Relaxed structures: CrOCl

One point defect at a time was put into CrOCl: O vacancy; O interstitial. The perfect cell has 24 atoms. Its lattice was held, and the atoms relaxed.

A neutral O vacancy in CrOCl (Pmmn), 24-atom cell, spin-polarized, relaxed in r2SCAN+rVV10 (VASP):
{"group": "Fmm2", "cell": {"a": 7.718, "b": 12.736, "c": 15.344}, "sites": [["Cl", "4a", 0, 0, 0.2138], ["Cl", "4a", 0, 0, 0.7096], ["Cl", "8c", 0, 0.2495, 0.7095], ["Cl", "16e", 0.2424, 0.1244, 0.5394], ["Cr", "8b", 0.25, 0.25, 0.4304], ["Cr", "8c", 0, 0.124, 0.8203], ["Cr", "8c", 0, 0.1273, 0.32], ["Cr", "8d", 0.2455, 0, 0.4284], ["O", "4a", 0, 0, 0.9015], ["O", "8c", 0, 0.2477, 0.9024], ["O", "16e", 0.2472, 0.1241, 0.3484]]}

A neutral O vacancy in CrOCl (Pmmn), 24-atom cell, spin-polarized, relaxed in rev-vdW-DF2 (VASP):
{"group": "Fmm2", "cell": {"a": 7.704, "b": 12.751, "c": 15.398}, "sites": [["Cl", "4a", 0, 0, 0.2146], ["Cl", "4a", 0, 0, 0.7095], ["Cl", "8c", 0, 0.2498, 0.7097], ["Cl", "16e", 0.2424, 0.1241, 0.5391], ["Cr", "8b", 0.25, 0.25, 0.4307], ["Cr", "8c", 0, 0.1239, 0.82], ["Cr", "8c", 0, 0.1272, 0.3202], ["Cr", "8d", 0.2453, 0, 0.4281], ["O", "4a", 0, 0, 0.9007], ["O", "8c", 0, 0.2477, 0.9021], ["O", "16e", 0.2465, 0.1239, 0.3488]]}

A neutral O interstitial in CrOCl (Pmmn), 24-atom cell, spin-polarized, relaxed in r2SCAN+rVV10 (VASP):
25
Lattice="-6.3679 3.8588 0 6.3679 3.8588 0 0 3.8588 -7.6718" pbc="T T T"
O -3.127 5.698 -7.255
O 0.062 5.698 -7.255
O 3.27 5.699 -7.22
O 0.032 9.558 -7.22
Cr 0.06 3.781 -6.8
Cr -3.092 7.613 -6.847
Cr 0.027 7.613 -6.847
Cr 3.243 7.64 -6.8
O -1.533 7.318 -5.702
Cl 1.704 3.753 -5.134
Cl -1.533 3.878 -5.112
Cl 1.599 7.611 -5.134
Cl -1.533 8.193 -4.285
Cl 0.098 2.028 -2.476
Cl -3.13 5.712 -2.509
Cl 0.065 5.712 -2.509
Cl 3.204 5.886 -2.476
Cr -1.533 1.854 -0.837
Cr 1.669 1.855 -0.803
Cr -1.533 5.718 -0.833
Cr 1.634 5.714 -0.803
O -1.533 3.778 -0.474
O -4.735 3.78 -0.388
O 1.67 3.78 -0.388
O 4.835 3.783 -0.397

A neutral O interstitial in CrOCl (Pmmn), 24-atom cell, spin-polarized, relaxed in rev-vdW-DF2 (VASP):
25
Lattice="-6.3754 3.8518 0 6.3754 3.8518 0 0 3.8518 -7.6991" pbc="T T T"
O -3.131 5.687 -7.288
O 0.062 5.687 -7.288
O 3.273 5.687 -7.253
O 0.034 9.539 -7.253
Cr -3.093 7.6 -6.867
Cr 0.024 7.6 -6.867
Cr 0.06 3.774 -6.823
Cr 3.246 7.626 -6.823
O -1.534 7.304 -5.73
Cl 1.706 3.747 -5.157
Cl 1.6 7.599 -5.157
Cl -1.534 3.871 -5.135
Cl -1.534 8.172 -4.275
Cl 0.099 2.032 -2.483
Cl -3.134 5.699 -2.515
Cl 0.066 5.699 -2.515
Cl 3.207 5.883 -2.483
Cr -1.534 1.851 -0.845
Cr 1.67 1.85 -0.81
Cr -1.534 5.707 -0.84
Cr 1.636 5.702 -0.81
O -1.534 3.771 -0.471
O -4.74 3.772 -0.383
O 1.671 3.772 -0.383
O 4.841 3.776 -0.394
